Relaxed structures: HfNb3CN2

Films of HfNb3CN2 were cut with (010) or (100) faces. Each has the bulk's composition, and bare surfaces. Indices refer to the conventional cell of the ordered crystal (Imm2). On the tetragonal axes of the simpler crystal in which Nb and Hf aren't told apart, (010) is of the type {100} and (100) is of the type {100}. The in-plane lattice was held at the bulk's, and all atoms relaxed.

HfNb3CN2 (Imm2), relaxed in r2SCAN+rVV10:
{"group": "Imm2", "cell": {"a": 4.438, "b": 4.462, "c": 8.783}, "sites": [["C", "2b", 0, 0.5, 0.7521], ["Hf", "2a", 0, 0, 0.7546], ["N", "2a", 0, 0, 0.9969], ["N", "2b", 0, 0.5, 0.2531], ["Nb", "2a", 0, 0, 0.2424], ["Nb", "2b", 0, 0.5, 0.5031], ["Nb", "2b", 0, 0.5, 0.9977]]}

The (010) surface of HfNb3CN2 (Imm2), 11.1 Å film, relaxed in r2SCAN:
35
Lattice="8.8064 0 0 0 4.4456 0 0 0 21.8736" pbc="T T F"
C 6.658 0.001 6.337
N 2.153 0.001 6.355
N 4.375 2.224 6.387
Hf 2.291 2.224 6.511
Nb 4.452 0.001 6.574
Nb 8.784 0.001 6.656
Nb 6.468 2.224 6.659
Nb 2.183 0.001 8.726
Hf 6.575 0.001 8.726
N 8.779 0.001 8.724
Nb 0.053 2.224 8.667
C 2.232 2.224 8.679
Nb 4.376 2.224 8.688
N 6.664 2.224 8.737
N 2.233 0.001 10.937
Nb 4.432 0.001 10.937
C 6.65 0.001 10.937
Nb 8.787 0.001 10.937
Hf 2.251 2.224 10.937
N 4.368 2.224 10.937
Nb 6.513 2.224 10.937
Nb 2.183 0.001 13.148
Hf 6.575 0.001 13.148
N 8.779 0.001 13.149
N 6.664 2.224 13.137
Nb 0.053 2.224 13.207
C 2.232 2.224 13.195
Nb 4.376 2.224 13.185
Nb 8.784 0.001 15.218
Nb 6.468 2.224 15.215
Nb 4.452 0.001 15.299
Hf 2.291 2.224 15.362
N 2.153 0.001 15.519
C 6.658 0.001 15.537
N 4.375 2.224 15.487

The (010) surface of HfNb3CN2 (Imm2), 11.1 Å film, relaxed in PBEsol:
35
Lattice="8.7589 0 0 0 4.4162 0 0 0 21.8736" pbc="T T F"
N 2.148 0.001 6.395
C 6.62 0.001 6.364
N 4.359 2.209 6.428
Hf 2.278 2.209 6.544
Nb 4.416 0.001 6.598
Nb 8.742 0.001 6.685
Nb 6.433 2.209 6.688
Nb 2.151 0.001 8.738
Hf 6.555 0.001 8.737
N 8.737 0.001 8.745
Nb 0.046 2.209 8.695
C 2.22 2.209 8.697
Nb 4.358 2.209 8.708
N 6.619 2.209 8.752
N 2.22 0.001 10.937
Nb 4.403 0.001 10.937
C 6.609 0.001 10.937
Nb 8.746 0.001 10.937
Hf 2.245 2.209 10.937
N 4.355 2.209 10.937
Nb 6.477 2.209 10.937
Nb 2.151 0.001 13.136
Hf 6.555 0.001 13.136
N 8.737 0.001 13.128
N 6.619 2.209 13.122
Nb 0.046 2.209 13.179
C 2.22 2.209 13.176
Nb 4.358 2.209 13.166
Nb 8.742 0.001 15.189
Nb 6.433 2.209 15.186
Nb 4.416 0.001 15.276
Hf 2.278 2.209 15.33
N 4.359 2.209 15.446
N 2.148 0.001 15.478
C 6.62 0.001 15.51

The (010) surface of HfNb3CN2 (Imm2), 11.1 Å film, relaxed in r2SCAN+rVV10:
35
Lattice="8.7844 0 0 0 4.4379 0 0 0 21.8736" pbc="T T F"
C 6.642 0.001 6.339
N 2.15 0.001 6.362
N 4.365 2.22 6.394
Hf 2.282 2.22 6.517
Nb 4.438 0.001 6.58
Nb 8.764 0.001 6.662
Nb 6.457 2.22 6.662
Nb 2.182 0.001 8.729
Hf 6.554 0.001 8.729
N 8.757 0.001 8.728
Nb 0.05 2.22 8.674
C 2.226 2.22 8.683
Nb 4.367 2.22 8.696
N 6.646 2.22 8.74
N 2.227 0.001 10.937
Nb 4.42 0.001 10.937
C 6.632 0.001 10.937
Nb 8.766 0.001 10.937
Hf 2.24 2.22 10.937
N 4.357 2.22 10.937
Nb 6.503 2.22 10.937
Nb 2.182 0.001 13.144
Hf 6.554 0.001 13.145
N 8.757 0.001 13.145
N 6.646 2.22 13.133
Nb 0.05 2.22 13.2
C 2.226 2.22 13.191
Nb 4.367 2.22 13.178
Nb 8.764 0.001 15.212
Nb 6.457 2.22 15.212
Nb 4.438 0.001 15.294
Hf 2.282 2.22 15.357
N 2.15 0.001 15.511
C 6.642 0.001 15.535
N 4.365 2.22 15.48

The (100) surface of HfNb3CN2 (Imm2), 11.0 Å film, relaxed in r2SCAN:
35
Lattice="8.8064 0 0 0 4.4709 0 0 0 21.8314" pbc="T T F"
C 2.129 4.47 6.333
N 4.386 2.234 6.4
N 6.66 4.47 6.409
Hf 2.293 2.234 6.532
Nb 6.493 2.234 6.636
Nb 4.398 4.47 6.609
Nb 8.794 4.47 6.643
Nb 0.005 2.234 8.645
N 2.223 2.234 8.669
Nb 4.403 2.234 8.684
C 6.635 2.234 8.705
Nb 2.216 4.47 8.717
Hf 6.604 4.47 8.746
N 8.803 4.47 8.711
Hf 2.236 2.234 10.916
N 4.363 2.234 10.916
Nb 6.507 2.234 10.916
Nb 0.041 4.47 10.916
C 2.224 4.47 10.916
Nb 4.39 4.47 10.916
N 6.672 4.47 10.916
Nb 4.403 2.234 13.148
C 6.635 2.234 13.126
Nb 2.216 4.47 13.115
Hf 6.604 4.47 13.086
N 8.803 4.47 13.12
Nb 0.005 2.234 13.186
N 2.223 2.234 13.163
Nb 6.493 2.234 15.195
Nb 4.398 4.47 15.222
Nb 8.794 4.47 15.188
Hf 2.293 2.234 15.299
N 4.386 2.234 15.432
N 6.66 4.47 15.422
C 2.129 4.47 15.499

The (100) surface of HfNb3CN2 (Imm2), 11.0 Å film, relaxed in PBEsol:
35
Lattice="8.7589 0 0 0 4.4366 0 0 0 21.8314" pbc="T T F"
N 4.368 2.217 6.433
C 2.124 4.435 6.37
N 6.621 4.435 6.422
Hf 2.28 2.217 6.566
Nb 4.382 4.435 6.618
Nb 6.45 2.217 6.657
Nb 8.745 4.435 6.67
Nb 0.006 2.217 8.674
N 2.209 2.217 8.688
Nb 4.378 2.217 8.704
C 6.592 2.217 8.721
N 0.001 4.435 8.728
Nb 2.177 4.435 8.731
Hf 6.582 4.435 8.75
Hf 2.235 2.217 10.916
N 4.354 2.217 10.916
Nb 6.477 2.217 10.916
Nb 0.031 4.435 10.916
C 2.215 4.435 10.916
Nb 4.374 4.435 10.916
N 6.623 4.435 10.916
N 2.209 2.217 13.144
Nb 4.378 2.217 13.127
C 6.592 2.217 13.111
N 0.001 4.435 13.104
Nb 2.177 4.435 13.1
Hf 6.582 4.435 13.082
Nb 0.006 2.217 13.158
Nb 6.45 2.217 15.175
Nb 4.382 4.435 15.213
Nb 8.745 4.435 15.162
Hf 2.28 2.217 15.265
N 4.368 2.217 15.399
N 6.621 4.435 15.41
C 2.124 4.435 15.461

The (100) surface of HfNb3CN2 (Imm2), 11.0 Å film, relaxed in r2SCAN+rVV10:
35
Lattice="8.7844 0 0 0 4.462 0 0 0 21.8314" pbc="T T F"
C 2.125 4.461 6.337
N 4.377 2.23 6.405
N 6.643 4.461 6.413
Hf 2.284 2.23 6.538
Nb 6.481 2.23 6.639
Nb 4.388 4.461 6.612
Nb 8.771 4.461 6.647
Nb 0.005 2.23 8.652
N 2.215 2.23 8.674
Nb 4.39 2.23 8.691
C 6.618 2.23 8.708
Nb 2.216 4.461 8.72
Hf 6.583 4.461 8.748
N 8.782 4.461 8.715
Hf 2.226 2.23 10.916
N 4.354 2.23 10.916
Nb 6.5 2.23 10.916
Nb 0.037 4.461 10.916
C 2.216 4.461 10.916
Nb 4.38 4.461 10.916
N 6.652 4.461 10.916
Nb 4.39 2.23 13.14
C 6.618 2.23 13.123
Nb 2.216 4.461 13.111
Hf 6.583 4.461 13.083
N 8.782 4.461 13.116
Nb 0.005 2.23 13.179
N 2.215 2.23 13.158
Nb 6.481 2.23 15.192
Nb 4.388 4.461 15.22
Nb 8.771 4.461 15.184
Hf 2.284 2.23 15.294
N 4.377 2.23 15.426
N 6.643 4.461 15.418
C 2.125 4.461 15.494
